Relaxed structures: ZrAl3

One point defect at a time was put into ZrAl3: Al vacancy (site 2 of 3); Zr vacancy; B interstitial. The perfect cell has 32 atoms. Its lattice was held, and the atoms relaxed.

A neutral Al vacancy (site 2 of 3) in ZrAl3 (C2/m), 32-atom cell, relaxed in PBE (VASP):
{"group": "C2", "cell": {"a": 11.359, "b": 11.359, "c": 9.117, "beta": 108.15}, "sites": [["Al", "2b", 0, 0.371, 0.5], ["Al", "2b", 0, 0.625, 0.5], ["Al", "2b", 0, 0.8789, 0.5], ["Al", "4c", 0.0619, 0.749, 0.2524], ["Al", "4c", 0.0626, 0.2467, 0.263], ["Al", "4c", 0.1244, 0.1254, 0.9987], ["Al", "4c", 0.1248, 0.8752, 0.9979], ["Al", "4c", 0.1248, 0.3748, 0.0005], ["Al", "4c", 0.1251, 0.6247, 0.9998], ["Al", "4c", 0.1812, 0.0029, 0.7379], ["Al", "4c", 0.1858, 0.5012, 0.7474], ["Al", "4c", 0.2462, 0.125, 0.5007], ["Al", "4c", 0.2497, 0.875, 0.498], ["Zr", "4c", 0.0598, 0.4987, 0.2357], ["Zr", "4c", 0.0609, 0.9981, 0.2332], ["Zr", "4c", 0.1924, 0.7509, 0.7643], ["Zr", "4c", 0.1937, 0.2523, 0.767]]}

A neutral Zr vacancy in ZrAl3 (C2/m), 32-atom cell, relaxed in PBE (VASP):
31
Lattice="-8.0318 0 0 0 8.0318 0 2.0079 2.0079 -8.6636" pbc="T T T"
Al -0.017 2.012 -8.647
Al 2.004 4.033 -8.65
Al -2.005 4.07 -8.636
Al -3.962 6.027 -8.636
Al -0.054 6.022 -8.633
Al -6.019 8.014 -8.647
Al -2.01 7.977 -8.633
Al -3.999 10.036 -8.65
Zr -6.026 2.006 -6.616
Zr -2.008 2.008 -6.618
Zr -6.024 6.024 -6.618
Al -3.925 4.107 -6.511
Al -0.09 4.105 -6.509
Al -3.927 7.942 -6.509
Al -0.095 7.937 -6.491
Al -4.035 1.999 -4.347
Al 0.021 2.01 -4.343
Al -6.033 3.996 -4.347
Al -1.999 3.988 -4.336
Al -4.044 6.033 -4.336
Al 0.025 6.026 -4.329
Al -6.021 8.052 -4.343
Al -2.006 8.057 -4.329
Al -2.013 2.012 -2.199
Al -6.02 6.019 -2.199
Al -2.013 6.019 -2.197
Al -6.017 2.015 -2.127
Zr -4.01 4.022 -2.077
Zr -0.006 4.021 -2.068
Zr -4.011 8.026 -2.068
Zr -0.004 8.028 -2.016

A neutral B interstitial in ZrAl3 (C2/m), 32-atom cell, relaxed in PBE (VASP):
33
Lattice="-8.0318 0 0 0 8.0318 0 2.0079 2.0079 -8.6636" pbc="T T T"
Al -0.018 5.961 -8.651
Al -2.071 8.014 -8.651
Zr -6.02 2.011 -6.642
Zr -2.008 2.01 -6.626
Al -4.024 4.007 -6.568
Zr -6.022 6.024 -6.626
Al 0.008 8.04 -6.581
Al 0.012 4.006 -6.51
Zr -2.012 6.02 -6.518
Al -4.026 8.043 -6.51
Al -4.057 2.005 -4.372
Al 0.042 2.001 -4.369
Al -2.008 3.855 -4.406
Al -6.027 3.975 -4.372
Al -4.177 6.024 -4.406
Al 0.135 6.029 -4.391
Al -6.031 8.073 -4.369
Al -2.002 8.167 -4.391
B -2.033 5.999 -3.832
Al -6.017 2.015 -2.155
Al -2.008 2.009 -2.169
Zr -3.991 4.041 -2.15
Al -6.023 6.024 -2.169
Zr -0.017 4.033 -2.123
Zr -3.998 8.015 -2.123
Zr -0.009 8.023 -2.105
Al -2.003 6.029 -1.687
Al -6.013 0.014 -0.053
Al -8.018 2.019 -0.053
Al -2.012 0.076 0
Al -4.027 2.026 -0.045
Al -6.005 4.004 -0.045
Al -7.956 6.019 0
